Relaxed structures: In2GaAl2As5

Biaxial strain was applied to In2GaAl2As5 in the (11-20) plane. Positive strain is tensile. Indices refer to the conventional cell of the ordered crystal (R3m). The atoms and the rest of the lattice relaxed, so that the only stress is the imposed one.

In2GaAl2As5 (R3m), -1% biaxial strain in the (11-20) plane, relaxed in PBEsol (VASP):
{"group": "Cm", "cell": {"a": 7.081, "b": 4.158, "c": 16.871, "beta": 98.04}, "sites": [["Al", "2a", 0.0502, 0.5, 0.6491], ["Al", "2a", 0.3514, 0, 0.0536], ["As", "2a", 0.0018, 0, 0.0097], ["As", "2a", 0.0974, 0.5, 0.7947], ["As", "2a", 0.2007, 0, 0.6053], ["As", "2a", 0.2962, 0.5, 0.3906], ["As", "2a", 0.3994, 0, 0.2002], ["Ga", "2a", 0.2492, 0.5, 0.2452], ["In", "2a", 0.1511, 0, 0.4485], ["In", "2a", 0.4525, 0.5, 0.8531]]}

In2GaAl2As5 (R3m), -2% biaxial strain in the (11-20) plane, relaxed in PBEsol (VASP):
{"group": "Cm", "cell": {"a": 7.009, "b": 4.19, "c": 16.7, "beta": 98.04}, "sites": [["Al", "2a", 0.0501, 0.5, 0.6487], ["Al", "2a", 0.3509, 0, 0.0533], ["As", "2a", 0.0971, 0.5, 0.795], ["As", "2a", 0.199, 0, 0.6058], ["As", "2a", 0.2962, 0.5, 0.3908], ["As", "2a", 0.3989, 0, 0.2004], ["As", "2a", 0.4998, 0.5, 0.0102], ["Ga", "2a", 0.25, 0.5, 0.2448], ["In", "2a", 0.1535, 0, 0.4483], ["In", "2a", 0.4546, 0.5, 0.8529]]}

In2GaAl2As5 (R3m), -3% biaxial strain in the (11-20) plane, relaxed in PBEsol (VASP):
{"group": "Cm", "cell": {"a": 6.938, "b": 4.224, "c": 16.53, "beta": 98.04}, "sites": [["Al", "2a", 0.0499, 0.5, 0.6482], ["Al", "2a", 0.3501, 0, 0.0528], ["As", "2a", 0.0971, 0.5, 0.7952], ["As", "2a", 0.197, 0, 0.6063], ["As", "2a", 0.296, 0.5, 0.391], ["As", "2a", 0.3983, 0, 0.2007], ["As", "2a", 0.4972, 0.5, 0.0107], ["Ga", "2a", 0.2511, 0.5, 0.2443], ["In", "2a", 0.156, 0, 0.4481], ["In", "2a", 0.4573, 0.5, 0.8527]]}

In2GaAl2As5 (R3m), -3% biaxial strain in the (11-20) plane, other dimensions held, relaxed in PBEsol (VASP):
{"group": "Cm", "cell": {"a": 6.938, "b": 4.129, "c": 16.53, "beta": 98.04}, "sites": [["Al", "2a", 0.0496, 0.5, 0.6484], ["Al", "2a", 0.3504, 0, 0.0532], ["As", "2a", 0.0975, 0.5, 0.7947], ["As", "2a", 0.1988, 0, 0.6059], ["As", "2a", 0.2966, 0.5, 0.3904], ["As", "2a", 0.399, 0, 0.2004], ["As", "2a", 0.4995, 0.5, 0.0105], ["Ga", "2a", 0.25, 0.5, 0.2444], ["In", "2a", 0.1538, 0, 0.4486], ["In", "2a", 0.4549, 0.5, 0.8533]]}
